Crystal record: AgMnVF6 (C2)

The starting structure is that of NaMnFeF6 (P321), with Fe replaced by V, and Na replaced by Ag.

Method
VASP relaxed the atoms and the lattice in PBE+U, with PBE PAW potentials (F, V_pv, Mn_pv, Ag), a 520 eV cutoff, Gaussian smearing of 0.05 eV, U = 3.25 eV on V d, U = 3.9 eV on Mn d and 3×3×4 k-points along the computed cell's own vectors. r2SCAN was run once at that geometry, with no U, from the same starting spins. The spins are collinear and spin–orbit coupling is left out, so no moment has an orbital part. An atom's moment is the part within a sphere round it, so the atoms' moments needn't add up to the cell's. In a test, such moments on V to Ni lay typically 0.2 to 0.4 μB from measured ordered moments. In a test, a search of spin orders like the one below ended with antiparallel spins for three in four known antiferromagnets, and with parallel ones for seven in eight ferromagnets.

Computing times, on virtual CPUs of a shared Intel Xeon server
Method | k-points | Work | Runs | Total CPU time
PBE+U (VASP) | 3×3×4 | 1 cell of 27 atoms, relaxed | 13 | 24 h
r2SCAN (VASP) | 3×3×4 | 1 cell of 27 atoms, fixed geometry | 1 | 10 h
A total includes any relaxation, mostly from another method's geometry, and further runs for band edges, spin states, other properties or references, whose cells and meshes can differ.

The relaxed crystal lies within 0.1 Å of the higher symmetry P321. In a test of crystals so near a higher symmetry, about one in twenty had stopped over 1 meV per atom short of its minimum. The PBE+U formation energy is against the pure elements, each relaxed by the same method but with no U on V or Mn. It includes the fitted corrections of Wang et al. (2021) that the Materials Project uses: −0.462 eV for each F, −1.700 eV for each V and −1.668 eV for each Mn. In a test on known compounds, such values lay typically 0.05 eV per atom from measured enthalpies, and over 0.18 in one case of ten. It doesn't show whether the crystal is stable against other compounds.

Structure
The crystal is monoclinic, C2 (No. 5), with a = 16.165 Å, b = 9.355 Å, c = 5.298 Å, β = 90.1°. These and the sites are of the conventional cell, and the computed one has 27 atoms.

Element | Site | Position | Spin moment in PBE+U (μB) | Spin moment in r2SCAN (μB)
F | 4c | 0.4321, 0.0375, 0.2945 | 0.01 | 0.02
F | 4c | 0.2655, 0.1365, 0.3011 | 0.01 | 0.02
F | 4c | 0.1990, 0.3324, 0.7043 | 0.02 | 0.02
F | 4c | 0.4535, 0.3512, 0.2266 | 0.01 | 0.02
F | 4c | 0.0988, 0.0039, 0.2243 | 0.01 | 0.02
F | 4c | 0.0508, 0.1448, 0.7743 | 0.01 | 0.02
F | 4c | 0.2293, 0.0026, 0.7040 | 0.02 | 0.02
F | 4c | 0.1130, 0.6525, 0.2943 | 0.02 | 0.02
F | 4c | 0.1131, 0.3430, 0.3013 | 0.02 | 0.02
V | 4c | 0.1674, 0.4995, 0.4981 | −1.89 | −1.85
V | 2a | 0, 0.9999, 0 | −1.87 | −1.84
Mn | 4c | 0.1467, 0.1476, 0.4995 | 4.68 | 4.63
Mn | 2b | 0, 0.7036, 1/2 | 4.68 | 4.63
Ag | 4c | 0.3123, 0.3095, 0.0000 | 0.00 | 0.01
Ag | 2a | 0, 0.3799, 0 | 0.00 | 0.01

Results
Property | Method and value
Net spin moment of the 27-atom cell | PBE+U gives 9.00 μB, r2SCAN gives 9.00 μB
Formation energy | PBE+U gives −2.697 eV/atom
Volume | PBE+U gives 14.84 Å³ per atom

In PBE+U the state given has antiparallel spins that don't cancel, and a gap at the computed k-points. Its spins started with sizes of 3 μB on V and 5 μB on Mn. The crystal was first relaxed from a start with parallel spins, and two other patterns of signs were then tried at that geometry. The lower lay 93 meV per atom of Mn or V below the first state, so it was relaxed in its turn and was taken further. The first had parallel spins, with a net moment of 21.00 μB for this cell. An order that wasn't tried may lie lower. While the symmetry was kept, the lowest of these states had partly filled d levels and no gap. So it was relaxed again with no symmetry, which lets the d orbitals fill otherwise. That lowered it by 46 meV per atom, and gave the structure and values here. The orders weren't compared again. Any distortions of under 0.02 Å were then averaged out. The crystal started in the space group P321 and ended in C2. That change may belong to this one state at 0 K, and need not be seen in a sample.